Hf2SnGeSi2N8 (Pm)

This crystal was modelled from Sn3GeSi2N8 (Pm; itself made from Si3N4 by substitution) by replacing 66.7% of the Sn by Hf in an ordered pattern.

PBEsol: plane-wave DFT (VASP), gave the structure
PBE0@PBE: hybrid DFT (GPAW), at the PBEsol geometry
MACE-MPA-0: machine-learned potential, relaxed for itself

Computing times, on virtual CPUs of a shared server
Method | k-points | One run
PBEsol (VASP) | 4×8×4 | not given
GLLB-SC (GPAW) | 4×8×4 | 7.5 min on 2 CPUs
PBE0@PBE (GPAW) | 2×5×2 | 3.4 min on 4 CPUs
MACE-MPA-0 | n/a | under 1 s on 1 CPU
One run is the wall time to compute the 14-atom cell from scratch, at fixed geometry with those k-points, plus any analysis of its bands, orbitals and charges, which differs between methods.

A machine-learned potential finds that this structure, once disturbed, distorts and gains at least 85 meV per atom.

data_Hf2SnGeSi2N8
_symmetry_space_group_name_H-M 'Pm'
_symmetry_Int_Tables_number 6
_cell_length_a 8.176
_cell_length_b 3.174
_cell_length_c 8.321
_cell_angle_alpha 90
_cell_angle_beta 118.28
_cell_angle_gamma 90
loop_
_atom_site_label
_atom_site_fract_x
_atom_site_fract_y
_atom_site_fract_z
N1 0.6577 0 0.3238
N2 0.3476 0.5 0.6824
N3 0.0292 0 0.3876
N4 0.713 0.5 0.9891
N5 0.2899 0.5 0.3
N6 0.6456 0 0.6857
N7 0.0101 0.5 0.6942
N8 0.3046 0 0.9489
Si1 0.5863 0.5 0.7515
Si2 0.2492 0.5 0.8282
Ge1 0.1722 0.5 0.4399
Sn1 0.7671 0 0.1526
Hf1 0.8452 0 0.5928
Hf2 0.3823 0 0.2234

At 0 K, MACE-MPA-0 finds it unstable, with imaginary vibration at the zone centre (down to 105i cm⁻¹).

Band gap (eV): PBEsol gives 1.57, PBE0@PBE gives 3.46
Formation energy (eV/atom): PBEsol gives −0.840, MACE-MPA-0 gives −0.795
Volume per atom (Å³): PBEsol gives 13.58, MACE-MPA-0 gives 13.75
Harmonic-mean electron mass (m_e): PBEsol gives 0.355

In PBEsol the gap is nearly direct; the valence edge is mainly N p. In GPAW, PBEsol gives a formation energy of −0.760 eV/atom.